Relaxed structures: Cu2NI

Films of Cu2NI with (100) faces were cut to different thicknesses. Each has the bulk's composition, and bare surfaces. Indices refer to the conventional cell of the ordered crystal (I-4m2). The in-plane lattice was held at the bulk's, and all atoms relaxed.

The (100) surface of Cu2NI (I-4m2), 3.5 Å film, relaxed in LDA (Quantum ESPRESSO):
8
Lattice="11.9121 0 0 0 3.534 0 0 0 14.7705" pbc="T T F"
I 9.345 0.221 5.917
Cu 7.059 0.221 6.606
N 5.307 0.221 6.724
Cu 5.091 1.988 6.962
Cu 11.047 0.221 7.809
N 11.263 1.988 8.047
Cu 1.103 1.988 8.164
I 3.389 1.988 8.853

The (100) surface of Cu2NI (I-4m2), 5.3 Å film, relaxed in LDA (Quantum ESPRESSO):
12
Lattice="11.9121 0 0 0 3.534 0 0 0 16.5409" pbc="T T F"
I 8.93 0.221 5.446
Cu 11.276 0.221 6.456
N 11.643 1.988 6.554
Cu 7.188 0.221 7.068
N 5.83 0.221 8.27
Cu 0.18 1.988 8.27
I 2.791 1.988 8.27
Cu 5.444 1.988 8.27
Cu 7.188 0.221 9.473
N 11.643 1.988 9.987
Cu 11.276 0.221 10.085
I 8.93 0.221 11.094

The (100) surface of Cu2NI (I-4m2), 7.1 Å film, relaxed in LDA (Quantum ESPRESSO):
16
Lattice="11.9121 0 0 0 3.534 0 0 0 18.3114" pbc="T T F"
I 8.819 0.221 5.713
Cu 11.295 0.221 6.161
N 11.668 1.988 6.224
Cu 7.479 0.221 7.751
Cu 0.136 1.988 7.958
I 2.869 1.988 8.281
Cu 5.493 1.988 8.435
N 5.845 0.221 8.554
N 11.801 1.988 9.757
Cu 11.449 0.221 9.876
I 8.825 0.221 10.03
Cu 6.092 0.221 10.353
Cu 1.523 1.988 10.561
N 5.712 0.221 12.087
Cu 5.339 1.988 12.15
I 2.863 1.988 12.598
